Relaxed structures: PdNi

Films of PdNi with (100) faces were cut to different thicknesses. Each has the bulk's composition, and bare surfaces. Indices refer to the conventional cell of the ordered crystal (Pmmn). On the cubic axes of the simpler crystal in which Ni and Pd aren't told apart, (100) is of the type {110}. The in-plane lattice was held at the bulk's, and all atoms relaxed.

The (100) surface of PdNi (Pmmn), 5.4 Å film, spin-polarized, relaxed in PBE (Quantum ESPRESSO):
8
Lattice="3.6308 0 0 0 5.4267 0 0 0 17.0484" pbc="T T F"
Pd 1.815 0.782 6.473
Ni 1.815 3.292 6.746
Pd 0 4.689 7.785
Ni 0 2.068 7.86
Ni 1.815 3.359 9.188
Pd 1.815 0.738 9.263
Ni 0 2.135 10.302
Pd 0 4.645 10.576

The (100) surface of PdNi (Pmmn), 6.7 Å film, spin-polarized, relaxed in PBE (Quantum ESPRESSO):
10
Lattice="3.6308 0 0 0 5.4267 0 0 0 18.3978" pbc="T T F"
Pd 1.815 0.79 6.487
Ni 1.815 3.289 6.768
Pd 0 4.686 7.773
Ni 0 2.083 7.872
Pd 1.815 0.759 9.199
Ni 1.815 3.352 9.199
Ni 0 2.083 10.526
Pd 0 4.686 10.625
Ni 1.815 3.289 11.63
Pd 1.815 0.79 11.91

The (100) surface of PdNi (Pmmn), 8.1 Å film, spin-polarized, relaxed in PBE (Quantum ESPRESSO):
12
Lattice="3.6308 0 0 0 5.4267 0 0 0 19.7473" pbc="T T F"
Pd 1.815 0.791 6.47
Ni 1.815 3.279 6.774
Pd 0 4.688 7.775
Ni 0 2.083 7.899
Pd 1.815 0.762 9.191
Ni 1.815 3.339 9.204
Ni 0 2.088 10.543
Pd 0 4.664 10.556
Ni 1.815 3.344 11.848
Pd 1.815 0.738 11.972
Ni 0 2.147 12.974
Pd 0 4.636 13.277

The (100) surface of PdNi (Pmmn), 9.4 Å film, spin-polarized, relaxed in PBE (Quantum ESPRESSO):
14
Lattice="3.6308 0 0 0 5.4267 0 0 0 21.0967" pbc="T T F"
Pd 1.815 0.792 6.478
Ni 1.815 3.281 6.784
Pd 0 4.688 7.767
Ni 0 2.088 7.909
Pd 1.815 0.763 9.195
Ni 1.815 3.338 9.237
Ni 0 2.101 10.548
Pd 0 4.659 10.548
Pd 1.815 0.763 11.902
Ni 1.815 3.338 11.86
Ni 0 2.088 13.187
Pd 0 4.688 13.329
Ni 1.815 3.281 14.313
Pd 1.815 0.792 14.619
